Relaxed structures: Mg4STe3

In Mg4STe3, a fraction x of the Te atoms was replaced by Se. Every composition used one cell of 8 atoms with 3 of these sites, and the atoms and the lattice relaxed.

Mg4STe3 (Amm2), relaxed in LDA+SOC (our DFT code):
{"group": "Amm2", "cell": {"a": 4.363, "b": 8.755, "c": 12.302}, "sites": [["Mg", "2b", 0.5, 0, 0.5009], ["Mg", "2b", 0.5, 0, 0.9823], ["Mg", "4d", 0, 0.2285, 0.759], ["S", "2a", 0, 0, 0.877], ["Te", "2a", 0, 0, 0.3708], ["Te", "4e", 0.5, 0.2453, 0.1255]]}

Mg4STe3 (Amm2), relaxed in r2SCAN+rVV10 (VASP):
{"group": "Amm2", "cell": {"a": 4.407, "b": 8.842, "c": 12.438}, "sites": [["Mg", "2b", 0.5, 0, 0.501], ["Mg", "2b", 0.5, 0, 0.9823], ["Mg", "4d", 0, 0.2286, 0.7591], ["S", "2a", 0, 0, 0.8766], ["Te", "2a", 0, 0, 0.3712], ["Te", "4e", 0.5, 0.2457, 0.1254]]}

Mg4STe3 (Amm2), relaxed in TM (VASP):
{"group": "Amm2", "cell": {"a": 4.397, "b": 8.828, "c": 12.403}, "sites": [["Mg", "2b", 0.5, 0, 0.501], ["Mg", "2b", 0.5, 0, 0.9821], ["Mg", "4d", 0, 0.2282, 0.7591], ["S", "2a", 0, 0, 0.8769], ["Te", "2a", 0, 0, 0.3708], ["Te", "4e", 0.5, 0.2454, 0.1254]]}

Mg4STe3 (Amm2), relaxed in HISS (our DFT code):
{"group": "Amm2", "cell": {"a": 4.41, "b": 8.854, "c": 12.48}, "sites": [["Mg", "2b", 0.5, 0, 0.5009], ["Mg", "2b", 0.5, 0, 0.9826], ["Mg", "4d", 0, 0.229, 0.759], ["S", "2a", 0, 0, 0.8761], ["Te", "2a", 0, 0, 0.3715], ["Te", "4e", 0.5, 0.2461, 0.1254]]}

Mg4STe3 (Amm2), relaxed in vdW-DF-C09 (SIESTA):
{"group": "Amm2", "cell": {"a": 4.442, "b": 8.909, "c": 12.521}, "sites": [["Mg", "2b", 0.5, 0, 0.5008], ["Mg", "2b", 0.5, 0, 0.983], ["Mg", "4d", 0, 0.2289, 0.7586], ["S", "2a", 0, 0, 0.877], ["Te", "2a", 0, 0, 0.3711], ["Te", "4e", 0.5, 0.2459, 0.1254]]}

Mg4STe2Se (Pm), relaxed in HSE06 (our DFT code):
{"group": "Pm", "cell": {"a": 7.494, "b": 4.331, "c": 7.534, "beta": 109.29}, "sites": [["Mg", "1a", 0.5171, 0, 0.0221], ["Mg", "1a", 0.9893, 0, 0.4698], ["Mg", "1b", 0.4939, 0.5, 0.4801], ["Mg", "1b", 0.9985, 0.5, 0.0236], ["S", "1a", 0.8747, 0, 0.1228], ["Se", "1b", 0.373, 0.5, 0.1206], ["Te", "1a", 0.3751, 0, 0.6306], ["Te", "1b", 0.8784, 0.5, 0.6304]]}

Mg4STe2Se (Pm), relaxed in PBEsol (VASP):
{"group": "Pm", "cell": {"a": 7.466, "b": 4.318, "c": 7.505, "beta": 109.25}, "sites": [["Mg", "1a", 0.5176, 0, 0.023], ["Mg", "1a", 0.989, 0, 0.4692], ["Mg", "1b", 0.4937, 0.5, 0.4793], ["Mg", "1b", 0.9985, 0.5, 0.0246], ["S", "1a", 0.8747, 0, 0.1219], ["Se", "1b", 0.3723, 0.5, 0.1192], ["Te", "1a", 0.3753, 0, 0.6313], ["Te", "1b", 0.8789, 0.5, 0.6313]]}

Mg4STe2Se (Pm), relaxed in r2SCAN (our DFT code):
{"group": "Pm", "cell": {"a": 7.496, "b": 4.332, "c": 7.532, "beta": 109.3}, "sites": [["Mg", "1a", 0.5168, 0, 0.0221], ["Mg", "1a", 0.9894, 0, 0.47], ["Mg", "1b", 0.4939, 0.5, 0.4799], ["Mg", "1b", 0.9988, 0.5, 0.0238], ["S", "1a", 0.8747, 0, 0.1229], ["Se", "1b", 0.373, 0.5, 0.1205], ["Te", "1a", 0.3752, 0, 0.6303], ["Te", "1b", 0.8783, 0.5, 0.6304]]}

Mg4STe2Se (Pm), relaxed in LDA+SOC (our DFT code):
{"group": "Pm", "cell": {"a": 7.386, "b": 4.272, "c": 7.426, "beta": 109.24}, "sites": [["Mg", "1a", 0.5173, 0, 0.0228], ["Mg", "1a", 0.9892, 0, 0.4696], ["Mg", "1b", 0.4937, 0.5, 0.4794], ["Mg", "1b", 0.9986, 0.5, 0.0244], ["S", "1a", 0.8747, 0, 0.1218], ["Se", "1b", 0.3723, 0.5, 0.1191], ["Te", "1a", 0.3753, 0, 0.6314], ["Te", "1b", 0.8788, 0.5, 0.6314]]}

Mg4STe2Se (Pm), relaxed in r2SCAN+rVV10 (VASP):
{"group": "Pm", "cell": {"a": 7.461, "b": 4.314, "c": 7.499, "beta": 109.27}, "sites": [["Mg", "1a", 0.5172, 0, 0.0229], ["Mg", "1a", 0.989, 0, 0.4691], ["Mg", "1b", 0.4936, 0.5, 0.4799], ["Mg", "1b", 0.999, 0.5, 0.0242], ["S", "1a", 0.8747, 0, 0.122], ["Se", "1b", 0.373, 0.5, 0.1203], ["Te", "1a", 0.3751, 0, 0.6311], ["Te", "1b", 0.8785, 0.5, 0.6306]]}

Mg4STe2Se (Pm), relaxed in TM (VASP):
{"group": "Pm", "cell": {"a": 7.445, "b": 4.304, "c": 7.49, "beta": 109.25}, "sites": [["Mg", "1a", 0.5176, 0, 0.023], ["Mg", "1a", 0.989, 0, 0.4691], ["Mg", "1b", 0.4936, 0.5, 0.479], ["Mg", "1b", 0.9985, 0.5, 0.0247], ["S", "1a", 0.8747, 0, 0.122], ["Se", "1b", 0.3723, 0.5, 0.1193], ["Te", "1a", 0.3754, 0, 0.6314], ["Te", "1b", 0.8788, 0.5, 0.6314]]}

Mg4STe2Se (Pm), relaxed in HISS (our DFT code):
{"group": "Pm", "cell": {"a": 7.481, "b": 4.318, "c": 7.522, "beta": 109.35}, "sites": [["Mg", "1a", 0.517, 0, 0.022], ["Mg", "1a", 0.9893, 0, 0.4698], ["Mg", "1b", 0.494, 0.5, 0.48], ["Mg", "1b", 0.9985, 0.5, 0.0236], ["S", "1a", 0.8747, 0, 0.1231], ["Se", "1b", 0.3731, 0.5, 0.1208], ["Te", "1a", 0.3751, 0, 0.6304], ["Te", "1b", 0.8783, 0.5, 0.6303]]}

Mg4STe2Se (Pm), relaxed in vdW-DF-C09 (SIESTA):
{"group": "Pm", "cell": {"a": 7.531, "b": 4.352, "c": 7.55, "beta": 109.34}, "sites": [["Mg", "1a", 0.5168, 0, 0.023], ["Mg", "1a", 0.9895, 0, 0.4702], ["Mg", "1b", 0.494, 0.5, 0.4809], ["Mg", "1b", 0.9992, 0.5, 0.0238], ["S", "1a", 0.8745, 0, 0.1213], ["Se", "1b", 0.3726, 0.5, 0.1198], ["Te", "1a", 0.3751, 0, 0.6309], ["Te", "1b", 0.8783, 0.5, 0.6302]]}

Mg4STeSe2 (Amm2), relaxed in HSE06 (our DFT code):
{"group": "Amm2", "cell": {"a": 4.245, "b": 8.513, "c": 12.002}, "sites": [["Mg", "2b", 0.5, 0, 0.5128], ["Mg", "2b", 0.5, 0, 0.992], ["Mg", "4d", 0, 0.2309, 0.7481], ["S", "2a", 0, 0, 0.8753], ["Se", "4e", 0.5, 0.2464, 0.1255], ["Te", "2a", 0, 0, 0.3728]]}

Mg4STeSe2 (Amm2), relaxed in PBEsol (VASP):
{"group": "Amm2", "cell": {"a": 4.234, "b": 8.485, "c": 11.957}, "sites": [["Mg", "2b", 0.5, 0, 0.5134], ["Mg", "2b", 0.5, 0, 0.9915], ["Mg", "4d", 0, 0.2304, 0.7479], ["S", "2a", 0, 0, 0.8755], ["Se", "4e", 0.5, 0.2454, 0.1255], ["Te", "2a", 0, 0, 0.3727]]}

Mg4STeSe2 (Amm2), relaxed in r2SCAN (our DFT code):
{"group": "Amm2", "cell": {"a": 4.245, "b": 8.508, "c": 11.997}, "sites": [["Mg", "2b", 0.5, 0, 0.5129], ["Mg", "2b", 0.5, 0, 0.9922], ["Mg", "4d", 0, 0.231, 0.7479], ["S", "2a", 0, 0, 0.8752], ["Se", "4e", 0.5, 0.2464, 0.1255], ["Te", "2a", 0, 0, 0.3729]]}

Mg4STeSe2 (Amm2), relaxed in LDA+SOC (our DFT code):
{"group": "Amm2", "cell": {"a": 4.19, "b": 8.397, "c": 11.829}, "sites": [["Mg", "2b", 0.5, 0, 0.5133], ["Mg", "2b", 0.5, 0, 0.9917], ["Mg", "4d", 0, 0.2307, 0.7478], ["S", "2a", 0, 0, 0.8756], ["Se", "4e", 0.5, 0.2454, 0.1255], ["Te", "2a", 0, 0, 0.3727]]}

Mg4STeSe2 (Amm2), relaxed in HISS (our DFT code):
{"group": "Amm2", "cell": {"a": 4.232, "b": 8.491, "c": 11.982}, "sites": [["Mg", "2b", 0.5, 0, 0.5128], ["Mg", "2b", 0.5, 0, 0.9921], ["Mg", "4d", 0, 0.2309, 0.7481], ["S", "2a", 0, 0, 0.8751], ["Se", "4e", 0.5, 0.2466, 0.1255], ["Te", "2a", 0, 0, 0.3729]]}

Mg4SSe3 (Amm2), relaxed in LDA+SOC (our DFT code):
{"group": "Amm2", "cell": {"a": 4.106, "b": 8.211, "c": 11.589}, "sites": [["Mg", "2b", 0.5, 0, 0.5005], ["Mg", "2b", 0.5, 0, 0.9931], ["Mg", "4d", 0, 0.2424, 0.7532], ["S", "2a", 0, 0, 0.8757], ["Se", "2a", 0, 0, 0.374], ["Se", "4e", 0.5, 0.2483, 0.1251]]}

Mg4SSe3 (Amm2), relaxed in r2SCAN+rVV10 (VASP):
{"group": "Amm2", "cell": {"a": 4.138, "b": 8.279, "c": 11.69}, "sites": [["Mg", "2b", 0.5, 0, 0.5001], ["Mg", "2b", 0.5, 0, 0.9936], ["Mg", "4d", 0, 0.2423, 0.7533], ["S", "2a", 0, 0, 0.8758], ["Se", "2a", 0, 0, 0.3738], ["Se", "4e", 0.5, 0.2489, 0.1251]]}

Mg4SSe3 (Amm2), relaxed in TM (VASP):
{"group": "Amm2", "cell": {"a": 4.136, "b": 8.273, "c": 11.68}, "sites": [["Mg", "2b", 0.5, 0, 0.5005], ["Mg", "2b", 0.5, 0, 0.993], ["Mg", "4d", 0, 0.2423, 0.7533], ["S", "2a", 0, 0, 0.8757], ["Se", "2a", 0, 0, 0.374], ["Se", "4e", 0.5, 0.2484, 0.1251]]}

Mg4SSe3 (Amm2), relaxed in HISS (our DFT code):
{"group": "Amm2", "cell": {"a": 4.146, "b": 8.297, "c": 11.728}, "sites": [["Mg", "2b", 0.5, 0, 0.5004], ["Mg", "2b", 0.5, 0, 0.9932], ["Mg", "4d", 0, 0.2425, 0.7533], ["S", "2a", 0, 0, 0.8755], ["Se", "2a", 0, 0, 0.3742], ["Se", "4e", 0.5, 0.2487, 0.1251]]}
